Crystal record: Zr3Pt6Fe2Co (C2/m)

This crystal was modelled from ZrIr2Co (P4/mmm) by replacing 66.7% of the Co by Fe in an ordered pattern, then replacing Ir by Pt.

How was it computed?
We optimised the atoms and lattice with plane-wave PBEsol, keeping the symmetry. For comparison we relaxed it with the machine-learned potential PET-OMat-S and r2SCAN.

Computing times, on virtual CPUs of a shared AMD EPYC server
Method | k-points | One run
PBEsol | 6×6×4 | 2 min on 1 CPU
r2SCAN | 6×6×4 | 74 s on 2 CPUs
PET-OMat-S | n/a | under 1 s on 1 CPU
PBEsol+DMFT (w2dynamics) | 8×8×6 | not given
One run is the wall time to compute the 12-atom cell from scratch, at fixed geometry with those k-points, plus any analysis of its bands, orbitals and charges, which differs between methods. DMFT's k-points and times are for primitive cells, which can have fewer atoms, and one run covers its bands and all the iterations of its loop.

Bulk Zr3Pt6Fe2Co was computed with parallel spins. At its relaxed geometry under PBEsol, the lower of two antiparallel starts ends about 50 meV per magnetic atom higher, and no other order was tried.

What does the calculation predict?
Property | PBEsol | PET-OMat-S | r2SCAN
Formation energy (eV/atom) | −0.758 | −0.750 | −0.779
Spin moment per atom (μB) | 0.38 | n/a | 0.43
Volume per atom (Å³) | 15.03 | 15.56 | 15.56
Bulk modulus (GPa) | 224 | 174 | 196

It has no band gap in PBEsol. The hybrid HSE12s in a DFT program has no result, as it relaxes the parent to another structure. Dynamical mean-field theory (PBEsol+DMFT in w2dynamics; U = 7.3 eV and J = 0.88 eV on Co d; U = 6.6 eV and J = 0.82 eV on Fe d) describes the paramagnet at 600 K. Such results depend on U and J. The paramagnet is a bad metal, in which d electrons of Fe scatter too strongly to form quasiparticles, so it has no mass enhancement. It has unscreened d moments of up to 1.8 μB.

What is known of its stability?
At 0 K, PBEsol finds no imaginary vibration at the zone centre, though r2SCAN finds it unstable, with imaginary vibration at the zone centre (down to 263i cm⁻¹).

Where are the atoms?
The crystal is monoclinic (C2/m). Its primitive cell in fractional coordinates:
a, b, c = 5.551, 5.551, 6.785 Å; α, β, γ = 89.43°, 89.43°, 59.63°
Fe 0.1663 0.1663 0.6639
Fe 0.8337 0.8337 0.3361
Co 0.5 0.5 0
Zr 0 0 0
Zr 0.3357 0.3357 0.3303
Zr 0.6643 0.6643 0.6697
Pt 0 0.5 0
Pt 0.3349 0.8344 0.3337
Pt 0.6651 0.1656 0.6663
Pt 0.5 0 0
Pt 0.8344 0.3349 0.3337
Pt 0.1656 0.6651 0.6663